Relaxed structures: Rh2BiTe3

In Rh2BiTe3, one Te atom in 18 was replaced by P or Se. All runs used one cell of 36 atoms, in which the atoms and the lattice relaxed.

Rh2BiTe3 (P-3), relaxed in r2SCAN (our DFT code):
{"group": "P-3", "cell": {"a": 7.843, "c": 5.633}, "sites": [["Bi", "2d", "1/3", "2/3", 0.7225], ["Rh", "1a", 0, 0, 0], ["Rh", "3e", 0, 0.5, 0], ["Te", "6g", 0.1686, 0.3373, 0.2449]]}

Rh2BiTe3 (P-3), relaxed in PBEsol (our DFT code):
{"group": "P-3", "cell": {"a": 7.791, "c": 5.447}, "sites": [["Bi", "2d", "1/3", "2/3", 0.7153], ["Rh", "1a", 0, 0, 0], ["Rh", "3e", 0, 0.5, 0], ["Te", "6g", 0.1682, 0.3366, 0.2504]]}

Rh2BiTe3 (P-3), relaxed in optPBE-vdW (VASP):
{"group": "P-3", "cell": {"a": 7.919, "c": 5.674}, "sites": [["Bi", "2d", "1/3", "2/3", 0.2803], ["Rh", "1a", 0, 0, 0], ["Rh", "3e", 0, 0.5, 0], ["Te", "6g", 0.1683, 0.8315, 0.7529]]}

Rh2BiTe3 (started in P-3), relaxed in HSE06 (our DFT code):
{"group": "P-3m1", "cell": {"a": 7.819, "c": 5.57}, "sites": [["Bi", "2d", "1/3", "2/3", 0.7245], ["Rh", "1a", 0, 0, 0], ["Rh", "3e", 0, 0.5, 0], ["Te", "6i", 0.1683, 0.3366, 0.2433]]}

P substituting for Te in Rh2BiTe3 (P-3), 1 in 18, relaxed in r2SCAN (our DFT code):
36
Lattice="7.8246 -0.0148 5.6775 -3.9094 6.7818 5.6547 -3.9012 -6.797 5.6796" pbc="T T T"
Te 0.017 -2.26 4.234
Te -1.937 1.151 4.28
P 1.919 1.091 4.942
Rh 0.065 0.017 5.627
Rh 3.848 0.169 5.611
Rh 2.094 3.217 5.621
Rh -1.864 -3.444 5.654
Rh -3.895 0.06 5.661
Rh -2.003 3.382 5.664
Te -3.91 -4.509 6.984
Te -1.988 -1.181 7.037
Te 2.011 -1.183 7.013
Te 5.83 -1.142 7.001
Te -0.001 2.31 7.024
Te -1.964 5.684 6.988
Bi 0.074 -4.539 7.315
Bi -3.912 2.272 7.313
Bi 3.982 2.272 7.462
Te 1.924 -5.668 9.854
Bi -3.807 -2.333 9.897
Te 0.009 -2.321 9.863
Bi 3.909 -2.31 9.949
Te -5.843 1.12 9.897
Te -1.975 1.132 9.883
Te 1.987 1.11 9.938
Te 3.924 4.487 9.918
Bi 0.018 4.596 9.882
Rh 1.829 -3.5 11.33
Rh -3.91 0.038 11.3
Rh -0.007 -0.036 11.264
Rh -2.023 3.339 11.301
Rh 1.999 3.352 11.305
Te 1.957 -1.176 12.641
Te -0.004 2.248 12.631
Te -1.999 -1.189 12.654
Rh -0.009 -0.016 16.931

P substituting for Te in Rh2BiTe3 (P-3), 1 in 18, relaxed in PBEsol (our DFT code):
36
Lattice="7.8076 0.0115 5.4681 -3.8693 6.7359 5.4339 -3.8871 -6.7438 5.4311" pbc="T T T"
Te 0.016 -2.247 4.044
Te -1.921 1.152 4.099
P 1.906 1.089 4.635
Rh -1.883 -3.407 5.422
Rh -3.873 0.02 5.432
Rh 0.071 0.024 5.407
Rh 3.836 0.207 5.378
Rh 2.111 3.201 5.377
Rh -1.936 3.394 5.437
Te -3.895 -4.455 6.755
Te -1.957 -1.166 6.787
Te 2.021 -1.143 6.769
Te 5.777 -1.095 6.781
Te 0.034 2.304 6.782
Te -1.93 5.646 6.798
Bi 0.053 -4.508 7.013
Bi -3.873 2.261 7.004
Bi 3.983 2.283 7.18
Te 1.962 -5.606 9.436
Bi -3.761 -2.315 9.378
Te 0.048 -2.26 9.44
Bi 3.918 -2.259 9.427
Bi 0.044 4.606 9.395
Te -5.805 1.106 9.486
Te -1.941 1.128 9.487
Te 1.995 1.13 9.546
Te 3.936 4.498 9.546
Rh -3.879 0.002 10.849
Rh 3.89 -6.716 10.872
Rh 1.887 -3.425 10.862
Rh 0.018 -0.018 10.854
Rh -1.946 3.351 10.852
Rh 1.983 3.374 10.878
Te -1.969 -1.2 12.18
Te 1.98 -1.152 12.21
Te 0.022 2.259 12.199

P substituting for Te in Rh2BiTe3 (P-3), 1 in 18, relaxed in optPBE-vdW (VASP):
36
Lattice="7.8975 -0.0123 5.6991 -3.9469 6.8481 5.681 -3.9383 -6.8575 5.699" pbc="T T T"
Te 0.022 -2.276 4.234
Te -1.949 1.171 4.277
P 1.939 1.108 4.914
Rh 0.069 0.025 5.647
Rh 3.873 0.149 5.619
Rh 2.087 3.259 5.625
Rh -1.879 -3.467 5.679
Rh -3.922 0.049 5.678
Rh -2.022 3.427 5.685
Te -3.934 -4.536 7.049
Te -1.999 -1.186 7.086
Te 2.023 -1.199 7.064
Te 5.867 -1.156 7.058
Te -0.01 2.336 7.072
Te -1.976 5.735 7.053
Bi -3.951 2.294 7.332
Bi 0.057 -4.584 7.358
Bi 4.013 2.293 7.46
Te 1.952 -5.716 9.898
Bi -3.862 -2.335 9.878
Te 0.018 -2.332 9.906
Bi 3.964 -2.318 9.918
Te -5.911 1.134 9.939
Te -1.985 1.134 9.916
Bi 0.003 4.627 9.868
Te 2.002 1.119 9.968
Te 3.947 4.55 9.952
Rh -0.005 -0.033 11.333
Rh 1.885 -3.508 11.373
Rh -3.948 0.044 11.356
Rh -2.043 3.368 11.354
Rh 1.999 3.391 11.353
Te -2.021 -1.203 12.729
Te 1.991 -1.178 12.725
Te -0.008 2.277 12.716
Rh -0.014 -0.007 17.032

P substituting for Te in Rh2BiTe3 (P-3), 1 in 18, relaxed in HSE06 (our DFT code):
36
Lattice="7.8118 -0.037 5.571 -3.9285 6.7788 5.5573 -3.8958 -6.796 5.601" pbc="T T T"
Te 0.014 -2.326 4.24
Te -1.968 1.159 4.324
P 1.883 1.045 4.89
Rh 3.865 0.276 5.538
Rh 2.173 3.15 5.51
Rh -1.994 -3.396 5.554
Rh 0.045 -0.025 5.576
Rh -1.887 3.475 5.573
Bi 0.089 -4.565 6.905
Te -4.002 -4.462 6.872
Te -2.007 -1.18 6.941
Te 2.082 -1.166 6.879
Te 5.798 -1.096 6.897
Te 0.059 2.297 6.9
Te -1.989 5.708 6.949
Bi -3.922 2.326 7.021
Bi 3.951 2.262 7.449
Bi -3.669 -2.455 9.623
Bi 0.022 4.778 9.616
Te 1.963 -5.71 9.663
Bi 3.726 -2.392 9.741
Te -0.016 -2.292 9.653
Te -5.839 1.106 9.78
Te -2.015 1.1 9.765
Te 1.953 1.122 9.835
Te 3.892 4.472 9.846
Rh 3.898 -6.796 11.138
Rh 1.677 -3.583 11.146
Rh -3.938 -0.162 11.076
Rh -0.037 -0.058 11.105
Rh -1.853 3.376 11.069
Rh 1.856 3.404 11.12
Rh 3.876 -0.064 11.157
Te -1.99 -1.282 12.425
Te 1.897 -1.256 12.431
Te -0.008 2.199 12.49

Se substituting for Te in Rh2BiTe3 (P-3), 1 in 18, relaxed in r2SCAN (our DFT code) (doubtful: the k-mesh, or the interpolation on it, may be too coarse):
36
Lattice="7.7439 -0.0095 5.7882 -3.8824 6.7213 5.7914 -3.8669 -6.7135 5.7924" pbc="T T T"
Te 0.022 -2.22 4.294
Te -1.912 1.147 4.302
Se 1.957 1.136 4.437
Rh 0.051 0.031 5.711
Rh 1.753 -3.468 5.818
Rh -1.754 -3.439 5.801
Rh -3.848 0.171 5.79
Rh 3.81 0.17 5.796
Rh 2.066 3.22 5.798
Rh -2.075 3.293 5.805
Te -3.847 -4.445 7.132
Te 1.938 -1.154 7.143
Te -1.908 -1.109 7.089
Te 5.749 -1.117 7.11
Te -0.007 2.262 7.143
Te -1.936 5.597 7.14
Bi -0.016 -4.498 7.629
Bi 3.89 2.241 7.586
Bi -3.889 2.252 7.569
Te 1.904 -5.604 10.113
Te -0.007 -2.274 10.108
Te -5.809 1.126 10.105
Te -1.948 1.115 10.098
Te 1.942 1.119 10.103
Te 3.853 4.466 10.108
Bi -3.862 -2.238 10.226
Bi 3.902 -2.249 10.217
Bi -0.052 4.485 10.226
Rh -0.004 -0.014 11.507
Rh 1.817 -3.44 11.586
Rh -3.876 0.169 11.598
Rh 2.034 3.285 11.582
Te -1.956 -1.165 12.901
Te 1.972 -1.129 12.908
Te -0.03 2.245 12.916
Rh -0.018 0.003 17.305

Se substituting for Te in Rh2BiTe3 (P-3), 1 in 18, relaxed in PBEsol (our DFT code) (doubtful: the k-mesh, or the interpolation on it, may be too coarse):
36
Lattice="7.6931 0.021 5.632 -3.8176 6.645 5.6178 -3.8354 -6.6339 5.5927" pbc="T T T"
Te 0.033 -2.155 4.114
Te -1.85 1.141 4.137
Se 1.948 1.133 4.273
Rh -1.714 -3.394 5.608
Rh 1.717 -3.43 5.639
Rh 0.076 0.042 5.556
Rh -3.79 0.163 5.597
Rh 3.782 0.172 5.622
Rh 2.057 3.202 5.623
Rh -2.023 3.28 5.617
Te -3.789 -4.368 6.949
Te -1.879 -1.094 6.909
Te 1.944 -1.15 6.978
Te 5.702 -1.092 6.952
Te 0.007 2.262 6.977
Te -1.87 5.538 6.975
Bi -3.832 2.233 7.341
Bi -0.036 -4.453 7.442
Bi 3.885 2.239 7.381
Te -5.755 1.111 9.747
Te -1.877 1.098 9.747
Te 1.917 -5.521 9.785
Bi -3.804 -2.185 9.798
Te 0.022 -2.204 9.781
Bi 3.914 -2.191 9.813
Te 1.94 1.106 9.773
Bi -0.032 4.441 9.833
Te 3.839 4.467 9.79
Rh 1.854 -3.358 11.23
Rh 0.023 0.008 11.196
Rh -3.815 0.194 11.23
Rh 2.033 3.267 11.236
Te -1.934 -1.141 12.549
Te 2.006 -1.081 12.574
Te -0.006 2.257 12.579
Rh 0.031 0.04 16.815

Se substituting for Te in Rh2BiTe3 (P-3), 1 in 18, relaxed in optPBE-vdW (VASP) (doubtful: the k-mesh, or the interpolation on it, may be too coarse):
36
Lattice="7.8246 -0.0073 5.7987 -3.919 6.7889 5.7994 -3.905 -6.7793 5.7974" pbc="T T T"
Te 0.022 -2.232 4.291
Te -1.923 1.154 4.299
Se 1.973 1.145 4.422
Rh 0.053 0.033 5.738
Rh -1.792 -3.459 5.802
Rh 1.79 -3.488 5.822
Rh -3.885 0.153 5.793
Rh 3.849 0.157 5.795
Rh -2.076 3.336 5.808
Rh 2.072 3.261 5.797
Te -1.932 -1.121 7.132
Te -3.884 -4.48 7.177
Te 1.966 -1.164 7.186
Te 5.799 -1.129 7.153
Te -0.005 2.293 7.184
Te -1.945 5.648 7.185
Bi -0.022 -4.547 7.623
Bi -3.927 2.275 7.564
Bi 3.932 2.267 7.583
Te 1.938 -5.66 10.118
Te 0 -2.282 10.116
Te -5.871 1.135 10.111
Te -1.954 1.124 10.107
Te 1.957 1.128 10.113
Te 3.897 4.523 10.117
Bi -3.898 -2.261 10.166
Bi 3.946 -2.266 10.159
Bi -0.047 4.532 10.173
Rh 1.861 -3.459 11.597
Rh 0.001 -0.012 11.551
Rh -3.911 0.148 11.606
Rh 2.042 3.33 11.595
Te -1.98 -1.183 12.951
Te 2.004 -1.142 12.964
Te -0.026 2.28 12.97
Rh -0.012 0.007 17.355

Se substituting for Te in Rh2BiTe3 (P-3), 1 in 18, relaxed in HSE06 (our DFT code):
36
Lattice="7.7526 -0.0084 5.6492 -3.8771 6.7224 5.6406 -3.8694 -6.7261 5.6497" pbc="T T T"
Te 0.02 -2.243 4.187
Te -1.928 1.145 4.197
Se 1.976 1.142 4.313
Rh 0.058 0.031 5.546
Rh -3.847 0.122 5.65
Rh -1.791 -3.42 5.662
Rh 1.797 -3.447 5.682
Rh 3.816 0.149 5.651
Rh 2.055 3.233 5.651
Rh -2.037 3.304 5.67
Te -1.889 -1.102 6.919
Te 5.763 -1.102 6.944
Te -3.851 -4.474 6.958
Te 1.931 -1.138 6.968
Te 0.004 2.241 6.969
Te -1.953 5.602 6.963
Bi -0.011 -4.506 7.423
Bi -3.889 2.243 7.373
Bi 3.897 2.245 7.406
Te 1.902 -5.607 9.86
Bi -3.852 -2.258 9.947
Te 0.005 -2.292 9.856
Bi 3.907 -2.26 9.941
Te -5.79 1.122 9.858
Te -1.96 1.112 9.855
Te 1.963 1.127 9.864
Te 3.867 4.447 9.864
Bi -0.036 4.494 9.944
Rh 0.004 -0.021 11.212
Rh 1.851 -3.435 11.311
Rh -3.874 0.104 11.316
Rh 2.009 3.309 11.306
Te -1.936 -1.175 12.585
Te 1.963 -1.129 12.598
Te -0.022 2.226 12.602
Rh -0.011 -0.009 16.86
